Relaxed structures: BaTiAs2O8

In BaTiAs2O8, one O atom in 24 (4-fold site) was replaced by N or Cl. All runs used one cell of 36 atoms, in which the atoms and the lattice relaxed.

BaTiAs2O8 (P-3), relaxed in r2SCAN+rVV10:
{"group": "P-3", "cell": {"a": 5.055, "c": 7.59}, "sites": [["As", "2d", "1/3", "2/3", 0.7241], ["Ba", "1a", 0, 0, 0], ["O", "2d", "1/3", "2/3", 0.9427], ["O", "6g", 0.0443, 0.3255, 0.6546], ["Ti", "1b", 0, 0, 0.5]]}

N substituting for O (4-fold site) in BaTiAs2O8 (P-3), 1 in 24, spin-polarized, relaxed in r2SCAN:
{"group": "R3", "cell": {"a": 8.867, "c": 22.903}, "sites": [["As", "3a", 0, 0, 0.0929], ["As", "3a", 0, 0, 0.4243], ["As", "3a", 0, 0, 0.7593], ["As", "9b", 0.0015, 0.3341, 0.9079], ["Ba", "9b", 0.0077, 0.6743, 0.666], ["N", "3a", 0, 0, 0.3477], ["O", "3a", 0, 0, 0.0203], ["O", "3a", 0, 0, 0.6868], ["O", "9b", 0.0002, 0.3341, 0.3138], ["O", "9b", 0.0712, 0.5387, 0.2183], ["O", "9b", 0.0718, 0.5399, 0.8848], ["O", "9b", 0.0719, 0.5405, 0.5518], ["O", "9b", 0.1989, 0.7388, 0.4488], ["O", "9b", 0.1993, 0.7394, 0.7823], ["O", "9b", 0.1996, 0.7389, 0.1159], ["Ti", "9b", 0.0013, 0.6667, 0.1666]]}

N substituting for O (4-fold site) in BaTiAs2O8 (P-3), 1 in 24, spin-polarized, relaxed in PBEsol:
{"group": "R3", "cell": {"a": 8.889, "c": 22.564}, "sites": [["As", "3a", 0, 0, 0.0917], ["As", "3a", 0, 0, 0.4225], ["As", "3a", 0, 0, 0.7581], ["As", "9b", 0.0019, 0.3343, 0.9092], ["Ba", "9b", 0.0076, 0.6741, 0.6659], ["N", "3a", 0, 0, 0.3445], ["O", "3a", 0, 0, 0.0177], ["O", "3a", 0, 0, 0.6841], ["O", "9b", 0.0002, 0.3331, 0.3166], ["O", "9b", 0.0699, 0.5391, 0.2194], ["O", "9b", 0.0708, 0.5406, 0.8855], ["O", "9b", 0.0711, 0.5415, 0.5527], ["O", "9b", 0.1975, 0.7381, 0.448], ["O", "9b", 0.1979, 0.7388, 0.7815], ["O", "9b", 0.198, 0.7375, 0.115], ["Ti", "9b", 0.0016, 0.6667, 0.1665]]}

N substituting for O (4-fold site) in BaTiAs2O8 (P-3), 1 in 24, spin-polarized, relaxed in r2SCAN+rVV10:
{"group": "R3", "cell": {"a": 8.782, "c": 22.689}, "sites": [["As", "3a", 0, 0, 0.2409], ["As", "3a", 0, 0, 0.5745], ["As", "3a", 0, 0, 0.9098], ["As", "9b", 0.0008, 0.3323, 0.0916], ["Ba", "9b", 0.0001, 0.6594, 0.0005], ["N", "3a", 0, 0, 0.9872], ["O", "3a", 0, 0, 0.3141], ["O", "3a", 0, 0, 0.6477], ["O", "9b", 0, 0.3332, 0.0183], ["O", "9b", 0.0775, 0.8688, 0.8846], ["O", "9b", 0.0778, 0.8684, 0.5515], ["O", "9b", 0.0782, 0.8685, 0.218], ["O", "9b", 0.2007, 0.7899, 0.1145], ["O", "9b", 0.2011, 0.7905, 0.7816], ["O", "9b", 0.2019, 0.792, 0.4479], ["Ti", "9b", 0.0016, 0.6667, 0.5001]]}

Cl substituting for O (4-fold site) in BaTiAs2O8 (P-3), 1 in 24, spin-polarized, relaxed in r2SCAN:
{"group": "R3", "cell": {"a": 9.016, "c": 23.052}, "sites": [["As", "3a", 0, 0, 0.095], ["As", "3a", 0, 0, 0.4276], ["As", "3a", 0, 0, 0.7609], ["As", "9b", 0.0007, 0.3336, 0.9083], ["Ba", "9b", 0.0012, 0.642, 0.3341], ["Cl", "3a", 0, 0, 0.3149], ["O", "3a", 0, 0, 0.0226], ["O", "3a", 0, 0, 0.6887], ["O", "9b", 0.0046, 0.3454, 0.3135], ["O", "9b", 0.0604, 0.5329, 0.8845], ["O", "9b", 0.062, 0.5336, 0.2175], ["O", "9b", 0.0625, 0.5361, 0.5537], ["O", "9b", 0.1933, 0.7283, 0.4495], ["O", "9b", 0.1966, 0.7353, 0.1177], ["O", "9b", 0.1979, 0.7345, 0.7836], ["Ti", "9b", 0.0013, 0.6674, 0.1678]]}

Cl substituting for O (4-fold site) in BaTiAs2O8 (P-3), 1 in 24, spin-polarized, relaxed in PBEsol:
{"group": "R3", "cell": {"a": 9.046, "c": 22.658}, "sites": [["As", "3a", 0, 0, 0.0938], ["As", "3a", 0, 0, 0.4264], ["As", "3a", 0, 0, 0.759], ["As", "9b", 0.0017, 0.3345, 0.9096], ["Ba", "9b", 0.0272, 0.6936, 0.6673], ["Cl", "3a", 0, 0, 0.3157], ["O", "3a", 0, 0, 0.0198], ["O", "3a", 0, 0, 0.6852], ["O", "9b", 0.0032, 0.3444, 0.3165], ["O", "9b", 0.0596, 0.5347, 0.8861], ["O", "9b", 0.0604, 0.5329, 0.218], ["O", "9b", 0.061, 0.5366, 0.5544], ["O", "9b", 0.191, 0.7262, 0.448], ["O", "9b", 0.1949, 0.7357, 0.1164], ["O", "9b", 0.1967, 0.7339, 0.7828], ["Ti", "9b", 0.0014, 0.6669, 0.1676]]}

Cl substituting for O (4-fold site) in BaTiAs2O8 (P-3), 1 in 24, spin-polarized, relaxed in r2SCAN+rVV10:
{"group": "R3", "cell": {"a": 8.931, "c": 22.841}, "sites": [["As", "3a", 0, 0, 0.2388], ["As", "3a", 0, 0, 0.5729], ["As", "3a", 0, 0, 0.9066], ["As", "9b", 0.0001, 0.334, 0.7579], ["Ba", "9b", 0.0238, 0.6897, 0.3323], ["Cl", "3a", 0, 0, 0.0194], ["O", "3a", 0, 0, 0.3118], ["O", "3a", 0, 0, 0.6457], ["O", "9b", 0.0105, 0.3376, 0.3519], ["O", "9b", 0.0683, 0.8634, 0.5507], ["O", "9b", 0.0735, 0.8673, 0.2166], ["O", "9b", 0.0736, 0.8652, 0.8831], ["O", "9b", 0.196, 0.7942, 0.1128], ["O", "9b", 0.1971, 0.7979, 0.7822], ["O", "9b", 0.1978, 0.7963, 0.4485], ["Ti", "9b", 0.0005, 0.6679, 0.8322]]}
